Crystal record: HfZrNbTa2C5 (Cm)

HfZrNbTa2C5 was derived from Ti2NbTa2C5 (C2/m; itself made from TaC by substitution) by replacing Ti by Zr, then replacing 50% of the Zr by Hf in an ordered pattern.

Structure relaxed by r2SCAN in the program VASP. Relaxed separately: PBE (GPAW) and the machine-learned potential SevenNet-0.

Computing times, on virtual CPUs of a shared server
Method | k-points | One run
r2SCAN (VASP) | 8×8×6 | not given
r2SCAN (GPAW) | 8×8×6 | 6.9 min on 8 CPUs
PBE (GPAW) | 8×8×6 | 2.4 min on 8 CPUs
LAK (VASP) | 8×8×6 | not given
SevenNet-0 | n/a | under 1 s on 1 CPU
One run is the wall time to compute the 10-atom cell from scratch, at fixed geometry with those k-points, plus any analysis of its bands, orbitals and charges, which differs between methods.

The density of states is a broadened average over interpolated bands, and can be 20% or more from the value at the Fermi level itself. The formation energy's elemental references include diamond-cubic C.

The crystal is monoclinic (Cm). Its primitive cell in POSCAR format:
HfZrNbTa2C5
1.0
-5.0794 2.2769 0.0025
-5.0794 -2.2769 0.0025
5.0769 0 5.071
C Hf Zr Nb Ta
5 1 1 1 2
Direct
0.5947 0.5947 0.7909
0.0009 0.0009 0.9987
0.4028 0.4028 0.2056
0.7974 0.7974 0.4043
0.2041 0.2041 0.6006
0.0998 0.0998 0.799
0.9002 0.9002 0.2009
0.4996 0.4996 0
0.7027 0.7027 0.6038
0.2978 0.2978 0.3963

Property | r2SCAN | PBE | SevenNet-0
Formation energy (eV/atom) | −0.903 | −0.795 | −0.778
Volume per atom (Å³) | 11.74 | 11.79 | 11.83
Bulk modulus (GPa) | n/a | n/a | 293
Density of states within 0.4 eV of E_F (states/eV per atom) | 0.27 | 0.29 | n/a

It has no band gap in r2SCAN.

At 0 K, SevenNet-0 finds no imaginary vibration in a supercell of 80 atoms.